Na2MnGe2O6 (Fdd2)

The starting structure is that of Na2ZnSi2O6 (Fdd2), with Zn replaced by Mn, and Si replaced by Ge.

Method
VASP relaxed the atoms and the lattice in PBE+U, with PBE PAW potentials (O, Na_pv, Mn_pv, Ge_d), a 520 eV cutoff, Gaussian smearing of 0.05 eV, U = 3.9 eV on Mn d and 4×4×4 k-points along the computed cell's own vectors. r2SCAN was run once at that geometry, with no U, from the same starting spins. The spins are collinear and spin–orbit coupling is left out, so no moment has an orbital part. An atom's moment is the part within a sphere round it, so the atoms' moments needn't add up to the cell's. In a test, such moments on V to Ni lay typically 0.2 to 0.4 μB from measured ordered moments. In a test, a search of spin orders like the one below ended with antiparallel spins for three in four known antiferromagnets, and with parallel ones for seven in eight ferromagnets.

Computing times, on virtual CPUs of a shared server
Method | k-points | Work | Runs | Total CPU time
PBE+U (VASP) | 4×4×4 | 1 cell of 22 atoms, relaxed | 3 | 82 min
r2SCAN (VASP) | 4×4×4 | 1 cell of 22 atoms, fixed geometry | 1 | 51 min
A total includes any relaxation, mostly from another method's geometry, and further runs for band edges, spin states, other properties or references, whose cells and meshes can differ.

The PBE+U formation energy is against the pure elements, each relaxed by the same method but with no U on Mn. It includes the fitted corrections of Wang et al. (2021) that the Materials Project uses: −0.687 eV for each O and −1.668 eV for each Mn. In a test on known compounds, such values lay typically 0.05 eV per atom from measured enthalpies, and over 0.18 in one case of ten. It doesn't show whether the crystal is stable against other compounds.

Results
Net spin moment of the 22-atom cell: PBE+U gives 10.00 μB, r2SCAN gives 9.98 μB
Formation energy: PBE+U gives −2.134 eV/atom
Volume: PBE+U gives 15.14 Å³ per atom

In PBE+U the state given has parallel spins, and a gap at the computed k-points. Its spins started with sizes of 5 μB on Mn. The crystal was first relaxed from a start with parallel spins, and one other pattern of signs was then tried at that geometry. The first state is the one given. The other had antiparallel spins that cancel, and lay within 1 meV per atom of Mn of it, above or below. So small a difference leaves the true order open. The relaxation kept the symmetry of the atoms and their starting spins. Any distortions of under 0.02 Å were then averaged out.

Structure
The crystal is orthorhombic, Fdd2 (No. 43), with a = 7.494 Å, b = 22.223 Å, c = 8.000 Å. These and the sites are of the conventional cell, and the computed one has 22 atoms.

Element | Site | Position | Spin moment in PBE+U (μB) | Spin moment in r2SCAN (μB)
O | 16b | 0.0271, 0.2378, 0.1494 | 0.02 | 0.04
O | 16b | 0.1633, 0.1306, 0.2982 | 0.00 | 0.00
O | 16b | 0.0378, 0.0802, 0.6231 | 0.02 | 0.04
Na | 16b | 0.2335, 0.0806, 0.0277 | 0.00 | 0.00
Mn | 8a | 0, 0, 0.7548 | 4.58 | 4.48
Ge | 16b | 0.2106, 0.0820, 0.4763 | 0.02 | 0.02